Relaxed structures: Ca8Y

Films of Ca8Y with (001) faces were cut to different thicknesses. Each has the bulk's composition, and bare surfaces. The in-plane lattice was held at the bulk's, and all atoms relaxed.

The (001) surface of Ca8Y (I4/mmm), 5.4 Å film, relaxed in r2SCAN:
18
Lattice="11.6596 0 0 0 11.6596 0 0 0 15.7188" pbc="T T F"
Ca 1.937 1.937 6.49
Ca 9.722 1.937 6.49
Ca 1.937 9.722 6.49
Ca 9.722 9.722 6.49
Ca 5.83 2.03 6.553
Ca 2.03 5.83 6.553
Ca 9.63 5.83 6.553
Ca 5.83 9.63 6.553
Y 5.83 5.83 6.862
Y 0 0 8.857
Ca 3.8 0 9.165
Ca 7.86 0 9.165
Ca 0 3.8 9.165
Ca 3.892 3.892 9.229
Ca 7.767 3.892 9.229
Ca 3.892 7.767 9.229
Ca 7.767 7.767 9.229
Ca 0 7.86 9.165

The (001) surface of Ca8Y (I4/mmm), 5.4 Å film, relaxed in PBEsol:
18
Lattice="11.4097 0 0 0 11.4097 0 0 0 15.7188" pbc="T T F"
Ca 1.892 1.892 6.5
Ca 9.517 1.892 6.5
Ca 1.892 9.517 6.5
Ca 9.517 9.517 6.5
Ca 5.705 1.992 6.571
Ca 1.992 5.705 6.571
Ca 9.417 5.705 6.571
Ca 5.705 9.417 6.571
Y 5.705 5.705 6.896
Y 0 0 8.822
Ca 3.712 0 9.147
Ca 7.697 0 9.147
Ca 0 3.712 9.147
Ca 0 7.697 9.147
Ca 3.813 3.813 9.219
Ca 7.597 3.813 9.219
Ca 3.813 7.597 9.219
Ca 7.597 7.597 9.219

The (001) surface of Ca8Y (I4/mmm), 8.2 Å film, relaxed in r2SCAN:
27
Lattice="11.6596 0 0 0 11.6596 0 0 0 18.4376" pbc="T T F"
Ca 1.903 1.903 6.531
Ca 9.756 1.903 6.531
Ca 5.83 2.057 6.462
Ca 2.057 5.83 6.462
Ca 9.603 5.83 6.462
Ca 5.83 9.603 6.462
Ca 1.903 9.756 6.531
Ca 9.756 9.756 6.531
Y 5.83 5.83 7.161
Y 0 0 9.219
Ca 3.863 0 9.219
Ca 7.797 0 9.219
Ca 3.793 3.793 9.219
Ca 7.867 3.793 9.219
Ca 0 3.863 9.219
Ca 0 7.797 9.219
Ca 3.793 7.867 9.219
Ca 7.867 7.867 9.219
Y 5.83 5.83 11.277
Ca 1.903 1.903 11.906
Ca 9.756 1.903 11.906
Ca 1.903 9.756 11.906
Ca 9.756 9.756 11.906
Ca 5.83 2.057 11.976
Ca 2.057 5.83 11.976
Ca 9.603 5.83 11.976
Ca 5.83 9.603 11.976

The (001) surface of Ca8Y (I4/mmm), 8.2 Å film, relaxed in PBEsol:
27
Lattice="11.4097 0 0 0 11.4097 0 0 0 18.4376" pbc="T T F"
Ca 5.705 2.031 6.508
Ca 2.031 5.705 6.508
Ca 9.379 5.705 6.508
Ca 5.705 9.379 6.508
Ca 1.856 1.856 6.564
Ca 9.553 1.856 6.564
Ca 1.856 9.553 6.564
Ca 9.553 9.553 6.564
Y 5.705 5.705 7.272
Y 0 0 9.219
Ca 3.779 0 9.219
Ca 7.63 0 9.219
Ca 3.69 3.69 9.219
Ca 7.719 3.69 9.219
Ca 0 3.779 9.219
Ca 0 7.63 9.219
Ca 3.69 7.719 9.219
Ca 7.719 7.719 9.219
Y 5.705 5.705 11.166
Ca 1.856 1.856 11.873
Ca 9.553 1.856 11.873
Ca 5.705 2.031 11.929
Ca 2.031 5.705 11.929
Ca 9.379 5.705 11.929
Ca 5.705 9.379 11.929
Ca 1.856 9.553 11.873
Ca 9.553 9.553 11.873

The (001) surface of Ca8Y (I4/mmm), 10.9 Å film, relaxed in r2SCAN:
36
Lattice="11.6596 0 0 0 11.6596 0 0 0 21.1564" pbc="T T F"
Ca 5.83 2.041 6.435
Ca 2.041 5.83 6.435
Ca 9.618 5.83 6.435
Ca 5.83 9.618 6.435
Ca 1.927 1.927 6.536
Ca 9.732 1.927 6.536
Ca 1.927 9.732 6.536
Ca 9.732 9.732 6.536
Y 5.83 5.83 6.836
Y 0 0 9.211
Ca 3.875 0 9.167
Ca 7.785 0 9.167
Ca 0 3.875 9.167
Ca 3.897 3.897 9.243
Ca 7.763 3.897 9.243
Ca 0 7.785 9.167
Ca 3.897 7.763 9.243
Ca 7.763 7.763 9.243
Ca 1.933 1.933 11.913
Ca 9.726 1.933 11.913
Y 5.83 5.83 11.945
Ca 1.933 9.726 11.913
Ca 9.726 9.726 11.913
Ca 5.83 1.955 11.99
Ca 1.955 5.83 11.99
Ca 9.704 5.83 11.99
Ca 5.83 9.704 11.99
Y 0 0 14.32
Ca 3.903 3.903 14.62
Ca 7.757 3.903 14.62
Ca 3.903 7.757 14.62
Ca 7.757 7.757 14.62
Ca 3.789 0 14.722
Ca 7.871 0 14.722
Ca 0 3.789 14.722
Ca 0 7.871 14.722

The (001) surface of Ca8Y (I4/mmm), 10.9 Å film, relaxed in PBEsol:
36
Lattice="11.4097 0 0 0 11.4097 0 0 0 21.1564" pbc="T T F"
Ca 5.705 2.006 6.496
Ca 2.006 5.705 6.496
Ca 9.404 5.705 6.496
Ca 5.705 9.404 6.496
Ca 1.883 1.883 6.599
Ca 9.527 1.883 6.599
Ca 1.883 9.527 6.599
Ca 9.527 9.527 6.599
Y 5.705 5.705 6.92
Y 0 0 9.218
Ca 3.792 0 9.186
Ca 7.617 0 9.186
Ca 0 3.792 9.186
Ca 0 7.617 9.186
Ca 3.817 3.817 9.271
Ca 7.593 3.817 9.271
Ca 3.817 7.593 9.271
Ca 7.593 7.593 9.271
Ca 1.888 1.888 11.885
Ca 9.522 1.888 11.885
Y 5.705 5.705 11.939
Ca 1.888 9.522 11.885
Ca 9.522 9.522 11.885
Ca 5.705 1.913 11.97
Ca 1.913 5.705 11.97
Ca 9.497 5.705 11.97
Ca 5.705 9.497 11.97
Y 0 0 14.236
Ca 3.822 3.822 14.558
Ca 7.587 3.822 14.558
Ca 3.822 7.587 14.558
Ca 7.587 7.587 14.558
Ca 3.699 0 14.66
Ca 7.711 0 14.66
Ca 0 3.699 14.66
Ca 0 7.711 14.66
